Relaxed structures: WMoN2

One point defect at a time was put into strained WMoN2: N vacancy (site 4 of 4); Mo vacancy (site 1 of 2); Mo-on-W antisite (site 1 of 2). The perfect cell has 32 atoms. Its lattice was held, and the atoms relaxed.

WMoN2 (P3m1), under -2% of biaxial strain in the (0001) plane, relaxed in PBE (Quantum ESPRESSO):
{"group": "P3m1", "cell": {"a": 2.804, "c": 11.632}, "sites": [["Mo", "1a", 0, 0, 0.2515], ["Mo", "1a", 0, 0, 0.4978], ["N", "1b", "1/3", "2/3", 0.1293], ["N", "1b", "1/3", "2/3", 0.3718], ["N", "1c", "2/3", "1/3", 0.6303], ["N", "1c", "2/3", "1/3", 0.8688], ["W", "1a", 0, 0, 0.002], ["W", "1a", 0, 0, 0.7486]]}

A neutral N vacancy (site 4 of 4) in WMoN2 (P3m1), under -2% of biaxial strain in the (0001) plane, 32-atom cell, relaxed in PBE (Quantum ESPRESSO):
{"group": "P3m1", "cell": {"a": 5.608, "c": 11.632}, "sites": [["Mo", "1b", "1/3", "2/3", 0.2509], ["Mo", "1b", "1/3", "2/3", 0.4976], ["Mo", "3d", 0.3322, 0.1661, 0.2494], ["Mo", "3d", 0.3339, 0.167, 0.4969], ["N", "1a", 0, 0, 0.3669], ["N", "1c", "2/3", "1/3", 0.63], ["N", "1c", "2/3", "1/3", 0.8706], ["N", "3d", 0.0026, 0.5013, 0.3721], ["N", "3d", 0.1658, 0.3316, 0.8699], ["N", "3d", 0.1667, 0.3333, 0.6313], ["N", "3d", 0.5006, 0.0013, 0.1288], ["W", "1b", "1/3", "2/3", 0.0041], ["W", "1b", "1/3", "2/3", 0.7499], ["W", "3d", 0.33, 0.165, 0.0028], ["W", "3d", 0.3333, 0.1666, 0.7491]]}

A neutral Mo vacancy (site 1 of 2) in WMoN2 (P3m1), under -2% of biaxial strain in the (0001) plane, 32-atom cell, relaxed in PBE (Quantum ESPRESSO):
{"group": "P3m1", "cell": {"a": 5.608, "c": 11.632}, "sites": [["Mo", "1b", "1/3", "2/3", 0.4825], ["Mo", "3d", 0.3345, 0.1672, 0.2517], ["Mo", "3d", 0.3348, 0.1674, 0.4958], ["N", "1a", 0, 0, 0.1341], ["N", "1a", 0, 0, 0.3677], ["N", "1c", "2/3", "1/3", 0.6308], ["N", "1c", "2/3", "1/3", 0.8696], ["N", "3d", 0.0007, 0.5004, 0.3729], ["N", "3d", 0.1664, 0.3327, 0.6315], ["N", "3d", 0.1665, 0.3331, 0.8675], ["N", "3d", 0.5002, 0.0005, 0.1278], ["W", "1b", "1/3", "2/3", 0.017], ["W", "1b", "1/3", "2/3", 0.7487], ["W", "3d", 0.3319, 0.1659, 0.7488], ["W", "3d", 0.3333, 0.1667, 0.0034]]}

A neutral Mo-on-W antisite (site 1 of 2) in WMoN2 (P3m1), under -2% of biaxial strain in the (0001) plane, 32-atom cell, relaxed in PBE (Quantum ESPRESSO):
{"group": "P3m1", "cell": {"a": 5.608, "c": 11.632}, "sites": [["Mo", "1a", 0, 0, 0.2515], ["Mo", "1a", 0, 0, 0.4988], ["Mo", "1a", 0, 0, 0.7486], ["Mo", "3d", 0.0001, 0.5, 0.2515], ["Mo", "3d", 0.0002, 0.5001, 0.4982], ["N", "1b", "1/3", "2/3", 0.6308], ["N", "1b", "1/3", "2/3", 0.8681], ["N", "1c", "2/3", "1/3", 0.129], ["N", "1c", "2/3", "1/3", 0.3718], ["N", "3d", 0.1665, 0.3331, 0.1294], ["N", "3d", 0.1666, 0.3331, 0.3717], ["N", "3d", 0.3348, 0.1674, 0.6296], ["N", "3d", 0.3349, 0.1675, 0.8696], ["W", "1a", 0, 0, 0.0009], ["W", "3d", 0.0004, 0.5002, 0.0016], ["W", "3d", 0.5004, 0.0008, 0.7486]]}
